Zr2Ta3Ge4 (P21/c)

The starting structure is a calculated one from the Alexandria database (agm005676354).

Structure relaxed by r2SCAN in our DFT code. Also run on that structure: the hybrid HSE06 (our DFT code). Relaxed separately: PBEsol (our DFT code) and the machine-learned potential PET-OMAD-S.

Computing times, on virtual CPUs of a shared AMD EPYC server
Method | k-points | One run
r2SCAN (our DFT code) | 5×5×5 | 80 s on 2 CPUs
r2SCAN (VASP) | 5×5×5 | not given
PBEsol (our DFT code) | 5×5×5 | 1.8 min on 1 CPU
r2SCAN+SOC (our DFT code) | 5×5×5 | 67 s on 6 CPUs
HSE06 (our DFT code) | 5×5×5 | 51 s on 12 CPUs
HSEsol (our DFT code) | 5×5×5 | 58 s on 12 CPUs
PET-OMAD-S | n/a | under 1 s on 1 CPU
One run is the wall time to compute the 18-atom cell from scratch, at fixed geometry with those k-points, plus any analysis of its bands, orbitals and charges, which differs between methods.

HSE06 tends to make a metal's bands too wide and its moments too large, so a GGA is often nearer to measurement. The density of states is a broadened average over interpolated bands, and can be 20% or more from the value at the Fermi level itself.

data_Zr2Ta3Ge4
_symmetry_space_group_name_H-M 'P21/c'
_symmetry_Int_Tables_number 14
_cell_length_a 6.977
_cell_length_b 6.968
_cell_length_c 6.85
_cell_angle_alpha 90
_cell_angle_beta 109.92
_cell_angle_gamma 90
loop_
_atom_site_label
_atom_site_fract_x
_atom_site_fract_y
_atom_site_fract_z
Ge1 0.0111 0.6318 0.1346
Ge2 0.4206 0.0352 0.1526
Zr1 0.6858 0.33 0.0527
Ta1 0 0 0
Ta2 0.2492 0.3266 0.2557

Property | r2SCAN | HSE06 | PBEsol | PET-OMAD-S
Formation energy (eV/atom) | −0.678 | n/a | −0.699 | −0.699
Volume per atom (Å³) | 17.39 | n/a | 17.08 | 17.06
Bulk modulus (GPa) | n/a | n/a | 177 | 159
Density of states within 0.4 eV of E_F (states/eV per atom) | 0.34 | 0.29 | 0.36 | n/a
Shear modulus (GPa) | n/a | n/a | 103 | 86
Debye temperature from elasticity (K) | n/a | n/a | 393 | 361
Highest phonon at Γ (cm⁻¹) | n/a | n/a | 288 | 278

It has no band gap in r2SCAN, and the states at the Fermi level are mainly Ta d and Zr d. It has none in HSE06 or HSEsol either.

At 0 K, PBEsol finds no imaginary vibration at the zone centre.